Relaxed structures: Ti2IrGe2

In Ti2IrGe2, every Ti atom was replaced by Mo or Ta. Each began in the structure of Ti2IrGe2, and the atoms and the lattice relaxed within its symmetry.

Ti2IrGe2 (P4/mbm), relaxed in PBEsol (VASP):
{"group": "P4/mbm", "cell": {"a": 6.274, "c": 3.884}, "sites": [["Ge", "4h", 0.1391, 0.3609, 0.5], ["Ir", "2b", 0, 0, 0.5], ["Ti", "4g", 0.164, 0.664, 0]]}

Mo2IrGe2 (P4/mbm), unstable to distortion according to a learned potential, relaxed in PBEsol (VASP):
{"group": "P4/mbm", "cell": {"a": 6.203, "c": 3.888}, "sites": [["Ge", "4h", 0.1365, 0.3635, 0.5], ["Ir", "2b", 0, 0, 0.5], ["Mo", "4g", 0.1709, 0.6709, 0]]}

Ta2IrGe2 (P4/mbm), relaxed in PBEsol (VASP):
{"group": "P4/mbm", "cell": {"a": 6.21, "c": 4.096}, "sites": [["Ge", "4h", 0.1378, 0.3622, 0.5], ["Ir", "2b", 0, 0, 0.5], ["Ta", "4g", 0.1629, 0.6629, 0]]}

Mo2IrGe2 (P4/mbm), held on the lattice of Ti2IrGe2, relaxed in r2SCAN (VASP):
{"group": "P4/mbm", "cell": {"a": 6.287, "c": 3.94}, "sites": [["Ge", "4h", 0.1376, 0.3624, 0.5], ["Ir", "2b", 0, 0, 0.5], ["Mo", "4g", 0.1701, 0.6701, 0]]}

Mo2IrGe2 (P4/mbm), held on the lattice of Ti2IrGe2, relaxed in PBEsol (VASP):
{"group": "P4/mbm", "cell": {"a": 6.274, "c": 3.884}, "sites": [["Ge", "4h", 0.1369, 0.3631, 0.5], ["Ir", "2b", 0, 0, 0.5], ["Mo", "4g", 0.1704, 0.6704, 0]]}
